Relaxed structures: AlBP2

Films of AlBP2 with (010) faces were cut to different thicknesses. Each has the bulk's composition, and bare surfaces. The in-plane lattice was held at the bulk's, and all atoms relaxed.

AlBP2 (Cm), relaxed in PBEsol:
{"group": "Cm", "cell": {"a": 13.081, "b": 3.376, "c": 6.182, "beta": 113.09}, "sites": [["Al", "2a", 0.2257, 0, 0.8819], ["Al", "2a", 0.432, 0, 0.4469], ["B", "2a", 0.0182, 0, 0.0172], ["B", "2a", 0.2029, 0.5, 0.3628], ["P", "2a", 0.0287, 0, 0.7238], ["P", "2a", 0.0376, 0.5, 0.1935], ["P", "2a", 0.2635, 0, 0.544], ["P", "2a", 0.2913, 0.5, 0.1632]]}

The (010) surface of AlBP2 (Cm), 5.0 Å film, relaxed in PBEsol:
24
Lattice="13.7816 0.0088 0 -1.1107 6.0182 0 0 0 16.3103" pbc="T T F"
P 7.397 0.462 6.114
P 3.122 5.419 6.226
P 13.178 1.212 6.412
P 10.618 5.536 6.36
Al 11.986 3.345 6.787
Al 9.632 0.582 6.853
B 6.9 1.798 7.242
B 3.305 0.559 7.271
B 0.271 0.785 8.155
P 2.105 1.743 8.155
P 10.005 2.978 8.155
P 6.04 3.117 8.155
Al 2.026 4.368 8.155
P -0.391 4.762 8.155
B 9.891 5.102 8.155
Al 4.717 5.634 8.155
B 3.305 0.559 9.039
B 6.9 1.798 9.068
Al 9.632 0.582 9.458
Al 11.986 3.345 9.523
P 13.178 1.212 9.898
P 10.618 5.536 9.95
P 3.122 5.419 10.084
P 7.397 0.462 10.196

The (010) surface of AlBP2 (Cm), 6.6 Å film, relaxed in PBEsol:
32
Lattice="13.7816 0.0088 0 -1.1107 6.0182 0 0 0 17.9654" pbc="T T F"
P 7.083 1.548 5.49
P 8.751 4.537 5.547
Al 9.149 0.708 5.956
B 7.376 3.299 6.204
P 13.251 0.478 6.835
P 3.294 5.419 6.801
Al 6.649 0.112 7.39
P 10.026 2.362 7.399
Al 12.381 2.488 7.454
B 8.908 4.034 7.479
B 3.728 0.744 7.797
P 6.864 4.031 7.877
B 0.119 0.004 8.48
P -0.25 4.214 8.517
Al 2.189 4.161 8.537
P 3.328 2.052 8.96
P 9.664 5.066 9.005
P 7.196 1.209 9.448
Al 9.635 1.156 9.428
B 6.455 3.018 9.485
P 0.528 1.018 10.089
B 10.064 3.757 10.169
B 2.573 1.02 10.487
Al 4.935 5.492 10.512
Al 12.985 3.125 10.575
P 2.58 5.367 10.566
P 5.805 3.483 11.131
P 10.741 2.415 11.164
B 1.041 0.285 11.762
Al 1.703 3.713 12.009
P 2.416 1.524 12.419
P -0.363 4.552 12.475

The (010) surface of AlBP2 (Cm), 8.3 Å film, relaxed in PBEsol:
40
Lattice="13.7816 0.0088 0 -1.1107 6.0182 0 0 0 19.6205" pbc="T T F"
P 3.163 0.152 6.029
P 7.02 1.78 6.009
P 8.542 4.687 6.508
Al 9.031 0.917 6.671
B 7.097 3.476 6.83
B 4.215 1.035 7.209
Al 2.329 4.604 7.7
P 0.221 3.283 7.832
P 11.333 5.367 7.843
Al 6.196 0.51 7.888
P 10.268 2.376 7.961
P 3.973 2.763 8.131
B 9.689 4.278 8.101
P 5.839 4.087 8.161
Al 12.42 1.604 8.45
B -0.808 4.759 8.482
Al 9.388 1.093 9.81
P 7.075 1.619 9.81
B 3.387 1.956 9.81
Al 1.23 2.376 9.81
B 6.931 3.643 9.81
P 8.703 4.672 9.81
P -0.001 5.919 9.81
P 2.236 5.89 9.81
B -0.808 4.759 11.139
Al 12.42 1.604 11.171
P 3.973 2.763 11.49
P 5.839 4.087 11.46
B 9.689 4.278 11.52
Al 6.196 0.51 11.733
P 10.268 2.376 11.66
P 0.221 3.283 11.789
P 11.333 5.367 11.778
Al 2.329 4.604 11.921
B 4.215 1.035 12.411
B 7.097 3.476 12.79
Al 9.031 0.917 12.95
P 8.542 4.687 13.112
P 3.163 0.152 13.592
P 7.02 1.78 13.611
